Relaxed structures: LaBi2

In LaBi2, every Bi atom was replaced by As, Sn or Sb. Each began in the structure of LaBi2, and the atoms and the lattice relaxed within its symmetry.

LaAs2 (Cmce), unstable to distortion according to a learned potential, relaxed in PBEsol (VASP):
{"group": "Cmce", "cell": {"a": 5.826, "b": 5.678, "c": 17.502}, "sites": [["As", "8e", 0.25, 0.1346, 0.75], ["As", "8f", 0, 0.122, 0.0569], ["La", "8f", 0, 0.1262, 0.3899]]}

LaSb2 (Cmce), held on the lattice of LaBi2, relaxed in PBEsol (VASP):
{"group": "Cmce", "cell": {"a": 6.552, "b": 6.451, "c": 18.054}, "sites": [["La", "8f", 0, 0.1339, 0.3912], ["Sb", "8e", 0.25, 0.134, 0.75], ["Sb", "8f", 0, 0.1274, 0.0661]]}
